Crystal record: Ag5In (C2/m)

The starting structure is a calculated one from the Alexandria database (agm003298908).

How was it computed?
The geometry is from PBEsol (our DFT code, 420 eV cutoff) under symmetry constraints. Values from the hybrid HSE06 (our DFT code), the machine-learned potential PET-OMat-S and r2SCAN (our DFT code) follow a separate relaxation.

Computing times, on virtual CPUs of a shared AMD EPYC server
Method | k-points | One run
PBEsol (our DFT code) | 9×9×8 | 72 s on 1 CPU
r2SCAN (our DFT code) | 9×9×8 | 73 s on 1 CPU
mBEEF (VASP) | 9×9×8 | not given
HSE06 (our DFT code) | 7×7×7 | 79 s on 6 CPUs
PET-OMat-S | n/a | under 1 s on 1 CPU
One run is the wall time to compute the 6-atom cell from scratch, at fixed geometry with those k-points, plus any analysis of its bands, orbitals and charges, which differs between methods.

PBEsol: This metal's shear constants change too much with the k-mesh or smearing to give. HSE06 tends to make a metal's bands too wide and its moments too large, so a GGA is often nearer to measurement. The density of states is a broadened average over interpolated bands, and can be 20% or more from the value at the Fermi level itself.

What does the calculation predict?
Property | PBEsol | HSE06 | PET-OMat-S | r2SCAN
Formation energy (eV/atom) | −0.049 | −0.056 | −0.050 | −0.037
Volume per atom (Å³) | 17.37 | 18.35 | 18.58 | 17.99
Bulk modulus (GPa) | 110 | n/a | 81 | 97
Density of states at E_F (states/eV per atom) | 0.30 | 0.25 | n/a | 0.28
Highest phonon at Γ (cm⁻¹) | 169 | 154 | 151 | 159

It has no band gap in PBEsol. It has none in HSE06 either.

What is known of its stability?
At 0 K, PBEsol finds no imaginary vibration at the zone centre.

Where are the atoms?
The crystal is monoclinic (C2/m). Its primitive cell in JSON:
{"lattice_angstrom": [[2.5303, -4.3354, -0.0149], [2.5303, 4.3354, -0.0149], [-1.7637, 0.0, 4.7609]], "species": ["Ag", "Ag", "Ag", "Ag", "Ag", "In"], "fractional": [[0.0, 0.0, 0.0], [0.6681, 0.3319, 0.0], [0.3319, 0.6681, 0.0], [0.8337, 0.1663, 0.5], [0.1663, 0.8337, 0.5], [0.5, 0.5, 0.5]]}